Relaxed structures: TaW6

Films of TaW6 with (100) faces were cut to different thicknesses. Each has the bulk's composition, and bare surfaces. The in-plane lattice was held at the bulk's, and all atoms relaxed.

The (100) surface of TaW6 (I4/mmm), 4.8 Å film, relaxed in r2SCAN:
21
Lattice="3.1816 0 0 0 22.3434 0 0 0 16.1672" pbc="T T F"
Ta 1.591 0 6.111
W 1.591 2.67 6.535
W 1.591 19.673 6.535
W 1.591 5.819 6.644
W 1.591 16.525 6.644
W 1.591 9.22 6.924
W 1.591 13.123 6.924
W 0 1.349 8.084
W 0 4.316 8.084
W 0 7.35 8.084
Ta 0 11.172 8.084
W 0 14.993 8.084
W 0 18.027 8.084
W 0 20.995 8.084
W 1.591 9.22 9.243
W 1.591 13.123 9.243
W 1.591 5.819 9.523
W 1.591 16.525 9.523
W 1.591 2.67 9.632
W 1.591 19.673 9.632
Ta 1.591 0 10.057

The (100) surface of TaW6 (I4/mmm), 4.8 Å film, relaxed in PBEsol:
21
Lattice="3.1672 0 0 0 22.2303 0 0 0 16.1672" pbc="T T F"
Ta 1.584 0 6.134
W 1.584 2.676 6.54
W 1.584 19.554 6.54
W 1.584 5.782 6.638
W 1.584 16.448 6.638
W 1.584 9.169 6.924
W 1.584 13.061 6.924
W 0 1.343 8.084
W 0 4.293 8.084
W 0 7.306 8.084
Ta 0 11.115 8.084
W 0 14.924 8.084
W 0 17.937 8.084
W 0 20.887 8.084
W 1.584 9.169 9.243
W 1.584 13.061 9.243
W 1.584 5.782 9.529
W 1.584 16.448 9.529
W 1.584 2.676 9.628
W 1.584 19.554 9.628
Ta 1.584 0 10.033

The (100) surface of TaW6 (I4/mmm), 6.3 Å film, relaxed in r2SCAN:
28
Lattice="3.1816 0 0 0 22.3434 0 0 0 17.7508" pbc="T T F"
W 1.591 9.234 6.362
W 1.591 13.109 6.362
Ta 1.591 0 6.638
W 1.591 6.21 6.673
W 1.591 16.134 6.673
W 1.591 2.801 6.846
W 1.591 19.543 6.846
Ta 0 11.172 7.607
W 0 7.935 7.869
W 0 14.409 7.869
W 0 4.732 8.033
W 0 17.612 8.033
W 0 1.548 8.356
W 0 20.795 8.356
W 1.591 9.623 9.395
W 1.591 12.72 9.395
W 1.591 6.44 9.718
W 1.591 15.903 9.718
W 1.591 3.237 9.882
W 1.591 19.106 9.882
Ta 1.591 0 10.144
W 0 8.371 10.905
W 0 13.972 10.905
W 0 4.962 11.078
Ta 0 11.172 11.113
W 0 17.381 11.078
W 0 1.937 11.388
W 0 20.406 11.388

The (100) surface of TaW6 (I4/mmm), 6.3 Å film, relaxed in PBEsol:
28
Lattice="3.1672 0 0 0 22.2303 0 0 0 17.7508" pbc="T T F"
W 1.584 9.207 6.368
W 1.584 13.023 6.368
Ta 1.584 0 6.648
W 1.584 6.162 6.675
W 1.584 16.069 6.675
W 1.584 2.79 6.853
W 1.584 19.44 6.853
Ta 0 11.115 7.606
W 0 7.895 7.867
W 0 14.335 7.867
W 0 4.7 8.05
W 0 17.531 8.05
W 0 1.535 8.369
W 0 20.696 8.369
W 1.584 9.58 9.381
W 1.584 12.65 9.381
W 1.584 6.416 9.701
W 1.584 15.815 9.701
W 1.584 3.22 9.884
W 1.584 19.01 9.884
Ta 1.584 0 10.144
W 0 8.325 10.898
W 0 13.905 10.898
W 0 4.953 11.075
Ta 0 11.115 11.102
W 0 17.277 11.075
W 0 1.908 11.382
W 0 20.323 11.382

The (100) surface of TaW6 (I4/mmm), 7.9 Å film, relaxed in r2SCAN:
35
Lattice="3.1816 0 0 0 22.3434 0 0 0 19.3344" pbc="T T F"
Ta 1.591 0 6.561
W 1.591 6.583 6.589
W 1.591 9.222 6.565
W 1.591 13.122 6.565
W 1.591 15.76 6.589
W 1.591 3.169 6.678
W 1.591 19.175 6.678
W 0 4.799 8.027
Ta 0 11.172 7.98
W 0 17.544 8.027
W 0 1.634 8.054
W 0 7.955 8.149
W 0 14.388 8.149
W 0 20.709 8.054
Ta 1.591 0 9.667
W 1.591 3.209 9.667
W 1.591 6.319 9.667
W 1.591 9.584 9.667
W 1.591 12.759 9.667
W 1.591 16.024 9.667
W 1.591 19.134 9.667
W 0 7.955 11.186
W 0 14.388 11.186
W 0 1.634 11.28
W 0 4.799 11.307
W 0 17.544 11.307
W 0 20.709 11.28
Ta 0 11.172 11.355
W 1.591 3.169 12.656
W 1.591 6.583 12.745
W 1.591 15.76 12.745
W 1.591 19.175 12.656
Ta 1.591 0 12.773
W 1.591 9.222 12.769
W 1.591 13.122 12.769

The (100) surface of TaW6 (I4/mmm), 7.9 Å film, relaxed in PBEsol:
35
Lattice="3.1672 0 0 0 22.2303 0 0 0 19.3344" pbc="T T F"
Ta 1.584 0 6.576
W 1.584 6.508 6.616
W 1.584 9.209 6.596
W 1.584 13.021 6.596
W 1.584 15.722 6.616
W 1.584 3.164 6.677
W 1.584 19.066 6.677
W 0 4.777 8.037
Ta 0 11.115 7.978
W 0 17.453 8.037
W 0 1.626 8.06
W 0 7.918 8.15
W 0 14.313 8.15
W 0 20.604 8.06
Ta 1.584 0 9.667
W 1.584 3.191 9.667
W 1.584 6.292 9.667
W 1.584 9.542 9.667
W 1.584 12.688 9.667
W 1.584 15.938 9.667
W 1.584 19.039 9.667
W 0 7.918 11.185
W 0 14.313 11.185
W 0 1.626 11.275
W 0 4.777 11.297
W 0 17.453 11.297
W 0 20.604 11.275
Ta 0 11.115 11.356
W 1.584 3.164 12.657
W 1.584 6.508 12.718
W 1.584 9.209 12.738
W 1.584 13.021 12.738
W 1.584 15.722 12.718
W 1.584 19.066 12.657
Ta 1.584 0 12.758
